Relaxed structures: ZnSiO3

Films of ZnSiO3 with (11-20) faces were cut to different thicknesses. Each has the bulk's composition, and bare surfaces. Indices refer to the conventional cell of the ordered crystal (R3m). The in-plane lattice was held at the bulk's, and all atoms relaxed.

The (11-20) surface of ZnSiO3 (R3m), 6.3 Å film, relaxed in r2SCAN (VASP):
20
Lattice="5.827 0.0072 0 -1.6861 5.1498 0 0 0 17.7063" pbc="T T F"
O 1.699 1.738 6.374
O 3.963 4.704 6.444
Zn 2.151 3.633 6.658
O 4.937 2.148 6.826
Si 0.331 1.062 6.926
O 0.515 4.407 7.171
Si -0.954 3.641 7.659
Zn 2.989 1.112 7.863
O 3.251 3.206 8.284
O 0.584 0.679 8.521
O -0.259 3.254 9.185
O 4.094 0.631 9.423
Zn 2.146 3.687 9.843
Si -0.111 1.066 10.047
O 1.358 1.833 10.535
Si -0.512 3.637 10.781
O 4.093 4.723 10.88
Zn 2.994 1.058 11.049
O 4.806 2.129 11.262
O 0.856 4.313 11.332

The (11-20) surface of ZnSiO3 (R3m), 6.3 Å film, relaxed in PBEsol (GPAW):
20
Lattice="5.8208 -0.0044 0 -1.6945 5.1756 0 0 0 17.7063" pbc="T T F"
O 1.711 1.762 6.377
O 3.928 4.703 6.407
Zn 2.128 3.662 6.685
O 4.908 2.135 6.84
Si 0.333 1.053 6.917
O 0.499 4.449 7.157
Si -0.969 3.684 7.677
Zn 3.032 1.143 7.819
O 3.228 3.227 8.299
O 0.594 0.587 8.519
O -0.253 3.175 9.187
O 4.075 0.639 9.407
Zn 2.185 3.731 9.888
Si -0.122 1.096 10.03
O 1.346 1.861 10.549
Si -0.514 3.64 10.789
O 4.061 4.723 10.866
Zn 2.975 1.074 11.021
O 4.776 2.115 11.3
O 0.864 4.35 11.33

The (11-20) surface of ZnSiO3 (R3m), 7.8 Å film, relaxed in r2SCAN (VASP):
25
Lattice="5.827 0.0072 0 -1.6861 5.1498 0 0 0 19.2751" pbc="T T F"
O 3.684 4.949 5.871
O 1.764 1.604 6.386
Zn 2.293 3.65 6.533
Si 0.284 0.97 6.65
O -0.659 2.227 7.04
O 0.763 4.228 7.748
Si -0.801 3.571 8.033
Zn 2.87 1.194 8.093
O 3.365 3.231 8.143
O 0.381 0.198 8.232
O 4.208 0.694 9.638
Si 0.032 1.128 9.638
O 1.601 1.76 9.638
O -0.471 2.945 9.638
Zn 2.105 3.775 9.638
O 0.381 0.198 11.043
O 3.365 3.231 11.132
Zn 2.87 1.194 11.182
Si -0.801 3.571 11.242
O 0.763 4.228 11.527
O -0.659 2.227 12.235
Si 0.284 0.97 12.625
Zn 2.293 3.65 12.742
O 1.764 1.604 12.889
O 3.684 4.949 13.404

The (11-20) surface of ZnSiO3 (R3m), 7.8 Å film, relaxed in PBEsol (GPAW):
25
Lattice="5.8208 -0.0044 0 -1.6945 5.1756 0 0 0 19.2751" pbc="T T F"
O 3.704 4.919 5.858
O 1.78 1.623 6.374
Zn 2.29 3.66 6.533
Si 0.292 0.965 6.641
O -0.688 2.222 7.02
O 0.757 4.261 7.711
Si -0.811 3.594 8.009
Zn 2.849 1.196 8.094
O 3.34 3.233 8.143
O 0.377 0.2 8.238
O 4.171 0.684 9.638
Si 0.014 1.157 9.638
O 1.602 1.789 9.638
O -0.476 2.967 9.638
Zn 2.108 3.798 9.638
O 0.377 0.2 11.037
O 3.34 3.233 11.132
Zn 2.849 1.196 11.181
Si -0.811 3.594 11.266
O 0.757 4.261 11.564
O -0.688 2.222 12.255
Si 0.292 0.965 12.634
Zn 2.29 3.66 12.742
O 1.78 1.623 12.901
O 3.704 4.919 13.417

The (11-20) surface of ZnSiO3 (R3m), 9.4 Å film, relaxed in r2SCAN (VASP):
30
Lattice="5.827 0.0072 0 -1.6861 5.1498 0 0 0 20.8438" pbc="T T F"
O 3.756 4.87 5.93
O 1.79 1.568 6.423
Zn 2.303 3.616 6.559
Si 0.323 0.915 6.705
O -0.665 2.142 7.091
O 0.76 4.157 7.723
Si -0.796 3.53 8.032
Zn 2.899 1.166 8.115
O 3.371 3.223 8.168
O 0.459 0.165 8.295
O 4.255 0.675 9.572
Si 0.05 1.146 9.659
O 1.621 1.77 9.68
O -0.521 2.898 9.67
Zn 2.116 3.779 9.66
O 0.322 0.323 11.174
Zn 2.959 1.204 11.184
Si -0.793 3.721 11.185
O 0.778 4.345 11.164
O 3.412 3.249 11.272
O -0.384 2.74 12.549
O 4.214 0.648 12.676
Zn 2.055 3.741 12.729
Si 0.047 0.956 12.811
O 1.603 1.582 13.121
O -1.508 4.717 13.753
Si -0.52 3.49 14.139
Zn 3.146 1.041 14.285
O 0.947 4.143 14.421
O 4.599 2.295 14.913

The (11-20) surface of ZnSiO3 (R3m), 9.4 Å film, relaxed in PBEsol (GPAW):
30
Lattice="5.8208 -0.0044 0 -1.6945 5.1756 0 0 0 20.8438" pbc="T T F"
O 3.833 4.785 5.969
O 1.806 1.585 6.416
Zn 2.282 3.609 6.554
Si 0.341 0.902 6.717
O 5.108 2.112 7.052
O 0.733 4.193 7.64
Si -0.825 3.558 7.964
Zn 2.887 1.18 8.125
O 3.332 3.23 8.167
O 0.468 0.176 8.326
O 4.229 0.674 9.575
O -0.532 2.929 9.643
Si 0.041 1.182 9.677
O 1.627 1.807 9.697
Zn 2.118 3.807 9.674
O 0.78 4.395 11.146
O 0.315 0.341 11.201
Zn 2.965 1.22 11.17
Si -0.806 3.77 11.167
O 3.381 3.262 11.269
O -0.379 2.764 12.518
O 4.179 0.642 12.677
Zn 2.04 3.767 12.719
Si 0.023 0.97 12.88
O 1.58 1.605 13.204
O 4.261 4.7 13.792
Si -0.507 3.49 14.126
Zn 3.13 1.021 14.29
O 0.959 4.173 14.427
O 4.68 2.197 14.875

The (11-20) surface of ZnSiO3 (R3m), 11.0 Å film, relaxed in r2SCAN (VASP):
35
Lattice="5.827 0.0072 0 -1.6861 5.1498 0 0 0 22.4126" pbc="T T F"
O 3.761 4.844 5.926
O 1.804 1.531 6.421
Zn 2.321 3.579 6.558
Si 0.338 0.879 6.705
O -0.638 2.109 7.112
O 0.78 4.133 7.727
Si -0.775 3.5 8.047
Zn 2.905 1.135 8.124
O 3.392 3.183 8.171
O 0.459 0.121 8.297
O 4.262 0.659 9.589
Si 0.058 1.128 9.649
O 1.633 1.72 9.663
O -0.47 2.884 9.685
Zn 2.14 3.745 9.665
O 0.284 0.316 11.206
Zn 2.969 1.204 11.206
O 3.467 3.237 11.206
Si -0.772 3.739 11.206
O 0.801 4.323 11.206
O 1.633 1.72 12.75
O -0.47 2.884 12.727
Zn 2.14 3.745 12.748
O 4.262 0.659 12.823
Si 0.058 1.128 12.764
O 0.459 0.121 14.115
O 3.392 3.183 14.242
Zn 2.905 1.135 14.289
Si -0.775 3.5 14.366
O 0.78 4.133 14.685
O -0.638 2.109 15.301
Si 0.338 0.879 15.708
Zn 2.321 3.579 15.855
O 1.804 1.531 15.992
O 3.761 4.844 16.487

The (11-20) surface of ZnSiO3 (R3m), 11.0 Å film, relaxed in PBEsol (GPAW):
35
Lattice="5.8208 -0.0044 0 -1.6945 5.1756 0 0 0 22.4126" pbc="T T F"
O 3.801 4.791 5.926
O 1.821 1.546 6.403
Zn 2.31 3.58 6.553
Si 0.352 0.866 6.697
O -0.672 2.09 7.085
O 0.764 4.166 7.663
Si -0.792 3.522 8
Zn 2.897 1.138 8.117
O 3.361 3.185 8.166
O 0.463 0.121 8.305
O 4.232 0.652 9.584
Si 0.046 1.154 9.642
O 1.638 1.747 9.66
O -0.477 2.91 9.667
Zn 2.138 3.766 9.668
O 0.273 0.327 11.206
Zn 2.957 1.212 11.206
O 3.444 3.245 11.206
Si -0.78 3.771 11.206
O 0.807 4.354 11.206
O -0.477 2.91 12.745
Zn 2.138 3.766 12.745
O 4.232 0.652 12.828
Si 0.046 1.154 12.771
O 1.638 1.747 12.753
O 0.463 0.121 14.107
O 3.361 3.185 14.247
Zn 2.897 1.138 14.295
Si -0.792 3.522 14.413
O 0.764 4.166 14.749
O -0.672 2.09 15.328
Si 0.352 0.866 15.716
Zn 2.31 3.58 15.859
O 1.821 1.546 16.01
O 3.801 4.791 16.487
